Tetragonal MgZr3Pt2 from first principles

This crystal was derived from MgSc3Ni2 (P4/mmm) by replacing Ni by Pt, then replacing Sc by Zr.

We optimised the atoms and lattice with plane-wave r2SCAN in VASP, keeping the symmetry. We then ran the hybrid HSE12s (VASP) and LDA (GPAW) on the result. For comparison we relaxed it with PBEsol (VASP).

Computing times, on virtual CPUs of a shared Intel Xeon server
Method | k-points | One run
r2SCAN (VASP) | 11×11×4 | not given
PBEsol (VASP) | 11×11×4 | not given
LDA (GPAW) | 11×11×4 | 2.4 min on 2 CPUs
MS-PBEl (VASP) | 11×11×4 | not given
HSE12s (VASP) | 10×10×4 | not given
One run is the wall time to compute the 6-atom cell from scratch, at fixed geometry with those k-points, plus any analysis of its bands, orbitals and charges, which differs between methods.

A machine-learned potential finds that this structure, once disturbed, distorts and gains at least 24 meV per atom. HSE12s tends to make a metal's bands too wide and its moments too large, so a GGA is often nearer to measurement. HSE12s is a refit of the screened hybrid HSE06, with more exact exchange of half the range. The density of states is a broadened average over interpolated bands, and can be 20% or more from the value at the Fermi level itself.

Property | Method and value
Formation energy (eV/atom) | r2SCAN gives −0.670, PBEsol gives −0.615
Volume per atom (Å³) | r2SCAN gives 19.35, PBEsol gives 18.90
Bulk modulus (GPa) | r2SCAN gives 127, PBEsol gives 127
Density of states at E_F (states/eV per atom) | r2SCAN gives 0.88, HSE12s gives 0.66, PBEsol gives 0.97, LDA gives 1.00
Shear modulus (GPa) | r2SCAN gives 33, PBEsol gives 28
Debye temperature from elasticity (K) | r2SCAN gives 230, PBEsol gives 211
Highest phonon at Γ (cm⁻¹) | PBEsol gives 281

It has no band gap in r2SCAN, and the states at the Fermi level are mainly Zr d and Pt d. It has none in HSE12s either. The machine-learned potential SevenNet-0 has no result, as it relaxes the crystal to another structure.

At 0 K, PBEsol finds no imaginary vibration at the zone centre.

The crystal is tetragonal, P4/mmm (No. 123), with a = 3.545 Å, c = 9.243 Å. Its sites are Mg 1d (1/2, 1/2, 1/2); Zr 1a (0, 0, 0), 2g (0, 0, 0.317); Pt 2h (1/2, 1/2, 0.165).